Relaxed structures: LuBO3

In LuBO3, a fraction x of the Lu atoms was replaced by Ga. Every composition used one cell of 10 atoms with 2 of these sites, and the atoms and the lattice relaxed.

LuBO3 (R-3c), relaxed in TM (VASP):
{"group": "R-3c", "cell": {"a": 4.937, "c": 16.165}, "sites": [["B", "6a", 0, 0, 0.25], ["Lu", "6b", 0, 0, 0], ["O", "18e", 0, 0.2808, 0.75]]}

LuGaB2O6 (R-3), relaxed in LDA (GPAW):
{"group": "R-3", "cell": {"a": 4.71, "c": 15.072}, "sites": [["B", "6c", 0, 0, 0.2409], ["Ga", "3b", 0, 0, 0.5], ["Lu", "3a", 0, 0, 0], ["O", "18f", 0.0216, 0.7201, 0.244]]}

LuGaB2O6 (R-3), relaxed in TM (VASP):
{"group": "R-3", "cell": {"a": 4.757, "c": 15.261}, "sites": [["B", "6c", 0, 0, 0.2406], ["Ga", "3b", 0, 0, 0.5], ["Lu", "3a", 0, 0, 0], ["O", "18f", 0.025, 0.7222, 0.2437]]}

GaBO3 (R-3c), relaxed in r2SCAN (VASP):
{"group": "R-3c", "cell": {"a": 4.582, "c": 14.213}, "sites": [["B", "6a", 0, 0, 0.25], ["Ga", "6b", 0, 0, 0], ["O", "18e", 0, 0.3009, 0.25]]}

GaBO3 (R-3c), relaxed in TM (VASP):
{"group": "R-3c", "cell": {"a": 4.602, "c": 14.223}, "sites": [["B", "6a", 0, 0, 0.25], ["Ga", "6b", 0, 0, 0], ["O", "18e", 0, 0.3009, 0.75]]}
